Relaxed structures: HfTiS3Se

In HfTiS3Se, a fraction x of the Ti atoms was replaced by Sn. Every composition used one cell of 12 atoms with 2 of these sites, and the atoms and the lattice relaxed.

Hf2TiSnS6Se2 (Cm), relaxed in rev-vdW-DF2 (VASP):
{"group": "Cm", "cell": {"a": 11.793, "b": 7.285, "c": 8.595, "beta": 133.27}, "sites": [["Hf", "4b", 0.4936, 0.2494, 0.5061], ["S", "2a", 0.4569, 0, 0.6696], ["S", "2a", 0.4585, 0.5, 0.6713], ["S", "4b", 0.2085, 0.2579, 0.1577], ["S", "4b", 0.2843, 0.2676, 0.8277], ["Se", "2a", 0.04, 0, 0.322], ["Se", "2a", 0.0633, 0.5, 0.3489], ["Sn", "2a", 0.2615, 0, 0.9971], ["Ti", "2a", 0.247, 0.5, 0.0081]]}
